ZrWC (P3m1)

This crystal was built from HfWC (P3m1; itself made from Ta2C by substitution) by replacing Hf by Zr.

The geometry is from PBEsol (VASP, 520 eV cutoff) under symmetry constraints. Single-point runs followed with r2SCAN (GPAW). Values from the machine-learned potential PET-MAD-S 1.6 follow a separate relaxation.

Computing times, on virtual CPUs of a shared server
Method | k-points | One run
PBEsol (VASP) | 14×14×8 | not given
r2SCAN (GPAW) | 14×14×8 | 4.4 min on 2 CPUs
PET-MAD-S 1.6 | n/a | under 1 s on 1 CPU
One run is the wall time to compute the 3-atom cell from scratch, at fixed geometry with those k-points, plus any analysis of its bands, orbitals and charges, which differs between methods.

The density of states is a broadened average over interpolated bands, and can be 20% or more from the value at the Fermi level itself. The formation energy's elemental references include diamond-cubic C.

data_ZrWC
_symmetry_space_group_name_H-M 'P3m1'
_symmetry_Int_Tables_number 156
_cell_length_a 3.116
_cell_length_b 3.116
_cell_length_c 5.041
_cell_angle_alpha 90
_cell_angle_beta 90
_cell_angle_gamma 120
loop_
_atom_site_label
_atom_site_fract_x
_atom_site_fract_y
_atom_site_fract_z
C1 0 0 0.0151
Zr1 0.3333 0.6667 0.7415
W1 0.6667 0.3333 0.2434

Formation energy (eV/atom): PBEsol gives −0.386, PET-MAD-S 1.6 gives −0.417
Volume per atom (Å³): PBEsol gives 14.13, PET-MAD-S 1.6 gives 14.28
Bulk modulus (GPa): PET-MAD-S 1.6 gives 211
Density of states within 0.4 eV of E_F (states/eV per atom): PBEsol gives 0.58, r2SCAN gives 0.46

It has no band gap in PBEsol, and the states at the Fermi level are mainly W d and Zr d.

At 0 K, PET-MAD-S 1.6 finds no imaginary vibration in a supercell of 24 atoms.